Crystal record: Y2CuMn3Ge4 (Pmm2)

The starting structure is that of Ce2Ru3CoGe4 (P-4m2), with Ru replaced by Mn, Ce replaced by Y, and Co replaced by Cu.

Method
VASP relaxed the atoms and the lattice in PBE, with PBE PAW potentials (Mn_pv, Cu, Ge_d, Y_sv), a 520 eV cutoff, Gaussian smearing of 0.1 eV and 7×7×1 k-points along the computed cell's own vectors. The spins are collinear and spin–orbit coupling is left out, so no moment has an orbital part. An atom's moment is the part within a sphere round it, so the atoms' moments needn't add up to the cell's. In a test, such moments on V to Ni lay typically 0.2 to 0.4 μB from measured ordered moments. In a test, a search of spin orders like the one below ended with antiparallel spins for three in four known antiferromagnets, and with parallel ones for seven in eight ferromagnets.

Computing times, on virtual CPUs of a shared Intel Xeon server
Method | k-points | Work | Runs | Total CPU time
PBE (VASP) | 7×7×1 | 1 cell of 20 atoms, relaxed | 7 | 4.6 h
A total includes any relaxation, mostly from another method's geometry, and further runs for band edges, spin states, other properties or references, whose cells and meshes can differ.

The relaxed crystal lies within 0.1 Å of the higher symmetry P-4m2. In a test of crystals so near a higher symmetry, about one in twenty had stopped over 1 meV per atom short of its minimum. The PBE formation energy is against the pure elements, each relaxed by the same method, and has no fitted corrections. In a test on known compounds, such values lay typically 0.05 eV per atom from measured enthalpies, and over 0.18 in one case of ten. It doesn't show whether the crystal is stable against other compounds.

Structure
The crystal is orthorhombic (Pmm2). Its 20-atom cell in extended XYZ format, in Å:
20
Lattice="3.9776 0 0 0 4.0027 0 0 0 21.4903" pbc="T T T"
Mn 0 0 5.38
Mn 0 0 21.484
Mn 1.989 2.001 5.361
Mn 0 0 16.125
Mn 0 0 10.739
Mn 1.989 2.001 16.106
Cu 1.989 2.001 0.007
Cu 1.989 2.001 10.752
Ge 0 2.001 9.325
Ge 1.989 0 3.972
Ge 1.989 0 1.424
Ge 0 2.001 6.767
Ge 0 2.001 20.07
Ge 1.989 0 14.717
Ge 1.989 0 12.169
Ge 0 2.001 17.512
Y 1.989 0 8.037
Y 0 2.001 2.714
Y 1.989 0 18.782
Y 0 2.001 13.459

Spin moments in μB, in the same order of atoms:
PBE: 2.02 2.98 2.32 −2.02 −2.98 −2.32 0.02 −0.02 0.06 −0.08 −0.05 −0.08 −0.06 0.08 0.05 0.08 −0.06 −0.02 0.06 0.02

Results
Property | Method and value
Net spin moment of the 20-atom cell | PBE gives 0.00 μB
Formation energy | PBE gives −0.465 eV/atom
Volume | PBE gives 17.11 Å³ per atom

In PBE the state given has antiparallel spins that cancel, and no gap or one of under 0.1 eV. Its spins started with sizes of 4 μB on Mn. The cell was doubled to hold this order. The crystal was first relaxed from a start with parallel spins, and two other patterns of signs were then tried at that geometry. The lower lay 5 meV per atom of Mn below the first state, so it was relaxed in its turn and is the one given. The first had parallel spins, with a net moment of 14.67 μB for this cell. So small a difference leaves the true order open. The relaxation kept the symmetry of the atoms and their starting spins. Any distortions of under 0.02 Å were then averaged out. The crystal started in the space group P-4m2 and ended in Pmm2. That change may belong to this one state at 0 K, and need not be seen in a sample.